Orthorhombic PtZn2Cu from first principles

This crystal was modelled from PtPd2Cu (Cmmm) by replacing Pd by Zn.

Method
r2SCAN: meta-GGA DFT (our DFT code), gave the structure
HSE06: hybrid DFT (our DFT code), relaxed for itself

Computing times, on virtual CPUs of a shared AMD EPYC server
Method | k-points | One run
r2SCAN (our DFT code) | 9×9×14 | 61 s on 1 CPU
MS2 (VASP) | 9×9×14 | not given
MS-PBEl (VASP) | 9×9×14 | not given
HSE06 (our DFT code) | 7×7×11 | 39 s on 4 CPUs
HISS (our DFT code) | 7×7×11 | 40 s on 4 CPUs
One run is the wall time to compute the 4-atom cell from scratch, at fixed geometry with those k-points, plus any analysis of its bands, orbitals and charges, which differs between methods.

The plasma energy is the unscreened one, from the bands' slopes on the Fermi surface, which was sampled on a fine grid of its own, and not on the k-mesh. It is not the plasmon's energy, which is shifted by transitions between bands. Among metals that have been measured, Drude fits to optical data mostly come within 10% of such values for simple and noble metals. They are up to about 40% lower for transition metals and their compounds, and lower still for strongly correlated ones. The mean over directions is a root mean square. Spin-orbit coupling can matter with Pt: in tests on metals with 5d elements, it lowered the plasma energy by 5% typically and 17% at most. The resistivity is only the part that phonons cause in a perfect, ordered crystal, by the Boltzmann equation with harmonic phonons and no thermal expansion. In tests, half of 74 compounds measured 1.1 to 2 times r2SCAN's value, or 1.2 to 2.1 times PBEsol's, in part from their defects. A quarter measured more, carbides often several times as much, and a few about a third less than was computed. Spin-orbit coupling is left out, and can matter with Pt: in tests with Ta, W, Re, Ir and Pt, leaving it out put the resistivity 4 to 36% low. The mean over directions is the inverse of the mean conductivity, and is near a polycrystal's value. HSE06 tends to make a metal's bands too wide and its moments too large, so a GGA is often nearer to measurement.

Properties
Formation energy (eV/atom): r2SCAN gives −0.361, HSE06 gives −0.426
Volume per atom (Å³): r2SCAN gives 13.48, HSE06 gives 13.81
Resistivity from phonons at 300 K (mean over directions), in μΩ cm: r2SCAN gives 8.16
Drude plasma energy (mean over directions), in eV: r2SCAN gives 7.16

It has no band gap in r2SCAN. It has none in HSE06 or HISS either.

Stability
At 0 K, r2SCAN finds no imaginary vibration in a supercell of 180 atoms.

Structure
The crystal is orthorhombic (Cmmm). Its primitive cell in JSON:
{"lattice_angstrom": [[2.6838, -3.6136, 0.0], [2.6838, 3.6136, 0.0], [0.0, 0.0, 2.7801]], "species": ["Cu", "Zn", "Zn", "Pt"], "fractional": [[0.0, 0.0, 0.5], [0.0, 0.5, 0.0], [0.5, 0.0, 0.0], [0.5, 0.5, 0.5]]}